Relaxed structures: Cd2SeTe

In Cd2SeTe, every Cd atom was replaced by Mn, Zn or Hg. Each began in the structure of Cd2SeTe, and the atoms and the lattice relaxed within its symmetry.

Cd2SeTe (Pmmn), unstable to distortion according to a learned potential, relaxed in r2SCAN (VASP):
{"group": "Pmmn", "origin": 2, "cell": {"a": 4.139, "b": 5.912, "c": 8.392}, "sites": [["Cd", "2a", 0.25, 0.25, 0.3535], ["Cd", "2a", 0.25, 0.25, 0.8878], ["Se", "2b", 0.25, 0.75, 0.8832], ["Te", "2b", 0.25, 0.75, 0.373]]}

Cd2SeTe (Pmmn), unstable to distortion according to a learned potential, relaxed in PBEsol (VASP):
{"group": "Pmmn", "origin": 2, "cell": {"a": 4.071, "b": 5.851, "c": 8.321}, "sites": [["Cd", "2a", 0.25, 0.25, 0.3522], ["Cd", "2a", 0.25, 0.25, 0.8869], ["Se", "2b", 0.25, 0.75, 0.8837], ["Te", "2b", 0.25, 0.75, 0.3752]]}

Cd2SeTe (Pmmn), unstable to distortion according to a learned potential, relaxed in OFR2 (VASP):
{"group": "Pmmn", "origin": 2, "cell": {"a": 4.088, "b": 5.848, "c": 8.309}, "sites": [["Cd", "2a", 0.25, 0.25, 0.3536], ["Cd", "2a", 0.25, 0.25, 0.8873], ["Se", "2b", 0.25, 0.75, 0.8831], ["Te", "2b", 0.25, 0.75, 0.3739]]}

Mn2SeTe (Pmmn), spin-polarized, not the ground state, relaxed in PBEsol (VASP):
{"group": "Pmmn", "origin": 2, "cell": {"a": 3.814, "b": 5.458, "c": 7.66}, "sites": [["Mn", "2a", 0.25, 0.25, 0.343], ["Mn", "2a", 0.25, 0.25, 0.8875], ["Se", "2b", 0.25, 0.75, 0.8843], ["Te", "2b", 0.25, 0.75, 0.381]]}

Zn2SeTe (Pmmn), unstable to distortion according to a learned potential, relaxed in PBEsol (VASP):
{"group": "Pmmn", "origin": 2, "cell": {"a": 3.801, "b": 5.531, "c": 7.82}, "sites": [["Se", "2b", 0.25, 0.75, 0.8849], ["Te", "2b", 0.25, 0.75, 0.3751], ["Zn", "2a", 0.25, 0.25, 0.3482], ["Zn", "2a", 0.25, 0.25, 0.8901]]}

Zn2SeTe (Pmmn), unstable to distortion according to a learned potential, relaxed in OFR2 (VASP):
{"group": "Pmmn", "origin": 2, "cell": {"a": 3.81, "b": 5.514, "c": 7.822}, "sites": [["Se", "2b", 0.25, 0.75, 0.8846], ["Te", "2b", 0.25, 0.75, 0.3734], ["Zn", "2a", 0.25, 0.25, 0.3499], ["Zn", "2a", 0.25, 0.25, 0.8902]]}

Hg2SeTe (Pmmn), unstable to distortion according to a learned potential, relaxed in r2SCAN (VASP):
{"group": "Pmmn", "origin": 2, "cell": {"a": 4.152, "b": 5.989, "c": 8.385}, "sites": [["Hg", "2a", 0.25, 0.25, 0.3592], ["Hg", "2a", 0.25, 0.25, 0.888], ["Se", "2b", 0.25, 0.75, 0.8841], ["Te", "2b", 0.25, 0.75, 0.3689]]}

Mn2SeTe (Pmmn), held on the lattice of Cd2SeTe, spin-polarized, relaxed in r2SCAN (VASP):
{"group": "Pmmn", "origin": 2, "cell": {"a": 4.139, "b": 5.912, "c": 8.392}, "sites": [["Mn", "2a", 0.25, 0.25, 0.3528], ["Mn", "2a", 0.25, 0.25, 0.8898], ["Se", "2b", 0.25, 0.75, 0.8823], ["Te", "2b", 0.25, 0.75, 0.37]]}

Mn2SeTe (Pmmn), held on the lattice of Cd2SeTe, spin-polarized, relaxed in PBEsol (VASP):
{"group": "Pmmn", "origin": 2, "cell": {"a": 4.071, "b": 5.851, "c": 8.321}, "sites": [["Mn", "2a", 0.25, 0.25, 0.3474], ["Mn", "2a", 0.25, 0.25, 0.8896], ["Se", "2b", 0.25, 0.75, 0.8829], ["Te", "2b", 0.25, 0.75, 0.3709]]}
